Relaxed structures: CoTe

Films of CoTe with (10-10) faces were cut to different thicknesses. Each has the bulk's composition, and bare surfaces. The in-plane lattice was held at the bulk's, and all atoms relaxed.

The (10-10) surface of CoTe (P63/mmc), 6.7 Å film, relaxed in PBEsol (GPAW):
8
Lattice="3.8471 0 0 0 5.1993 0 0 0 18.5601" pbc="T T F"
Te 0 1.3 6.567
Co 1.924 0.046 7.782
Co 1.924 2.553 7.782
Te 0 3.899 8.611
Te 1.924 1.3 9.949
Co 0 2.646 10.779
Co 0 5.153 10.779
Te 1.924 3.899 11.994

The (10-10) surface of CoTe (P63/mmc), 10.0 Å film, relaxed in PBEsol (GPAW):
12
Lattice="3.8471 0 0 0 5.1993 0 0 0 21.8962" pbc="T T F"
Te 0 1.3 6.578
Co 1.924 0.032 7.772
Co 1.924 2.568 7.772
Te 0 3.899 8.675
Te 1.924 1.3 9.894
Co 0 0 10.948
Co 0 2.6 10.948
Te 1.924 3.899 12.002
Te 0 1.3 13.221
Co 1.924 2.632 14.124
Co 1.924 5.167 14.124
Te 0 3.899 15.318

The (10-10) surface of CoTe (P63/mmc), 13.3 Å film, relaxed in PBEsol (GPAW):
16
Lattice="3.8471 0 0 0 5.1993 0 0 0 25.2322" pbc="T T F"
Te 0 1.3 6.595
Co 1.924 0.033 7.779
Co 1.924 2.567 7.779
Te 0 3.899 8.684
Te 1.924 1.3 9.897
Co 0 2.601 10.961
Co 0 5.198 10.961
Te 1.924 3.899 12.047
Te 0 1.3 13.185
Co 1.924 0.001 14.271
Co 1.924 2.598 14.271
Te 0 3.899 15.335
Te 1.924 1.3 16.548
Co 0 2.632 17.453
Co 0 5.166 17.453
Te 1.924 3.899 18.637
